Crystal record: Lu4ZrSn3O14 (R-3m)

This crystal was modelled from Lu2Sn2O7 (Fd-3m) by replacing 25% of the Sn by Ge in an ordered pattern, then replacing Ge by Zr.

Structure relaxed by HSE06 in the program VASP. Relaxed separately: r2SCAN (VASP), the machine-learned potential MACE-MPA-0 and PBEsol (VASP).

Computing times, on virtual CPUs of a shared AMD EPYC server
Method | k-points | One run
HSE06 (VASP) | 2×2×2 | 25 min on 16 CPUs
PBEsol (VASP) | 4×4×4 | 2.5 min on 6 CPUs
r2SCAN (VASP) | 4×4×4 | 2.9 min on 16 CPUs
MACE-MPA-0 | n/a | 1 s on 1 CPU
One run is the wall time to compute the 22-atom cell from scratch, at fixed geometry with those k-points, plus any analysis of its bands, orbitals and charges, which differs between methods. Semilocal runs correct the energies, forces and stresses of HSE06 (VASP) for a coarse k-mesh, and a single run's time leaves them out.

The HSE06 k-mesh is coarse, which can put its gap about 0.05 eV off.

Property | HSE06 | r2SCAN | MACE-MPA-0 | PBEsol
Band gap (eV) | 4.79 | 3.79 | n/a | 3.04
Formation energy (eV/atom) | −2.900 | −3.060 | −2.957 | −2.853
Volume per atom (Å³) | 12.58 | 12.59 | 12.67 | 12.50
Bulk modulus (GPa) | n/a | n/a | 194 | n/a
Harmonic-mean electron mass (m_e) | n/a | 0.378 | n/a | 0.355
Harmonic-mean hole mass (m_e) | n/a | 1.11 | n/a | n/a

In HSE06 the gap is direct; the valence edge is mainly O p; the conduction edge is mainly Sn s and O s.

At 0 K, MACE-MPA-0 finds no imaginary vibration at the zone centre.

Trigonal, R-3m (No. 166, hexagonal axes), with a = 7.302 Å, c = 17.981 Å
O 6c (0, 0, 0.1244), 18h (0.0431, 0.5216, 0.1129), 18h (0.3809, 0.1904, 0.0283)
Zr 3b (0, 0, 1/2)
Sn 9e (0, 1/2, 0)
Lu 3a (0, 0, 0), 9d (0, 1/2, 1/2)

Lu has 8 O at 2.24 to 2.51 Å; Zr has 6 O at 2.07 Å; Sn has 6 O at 2.04 to 2.05 Å.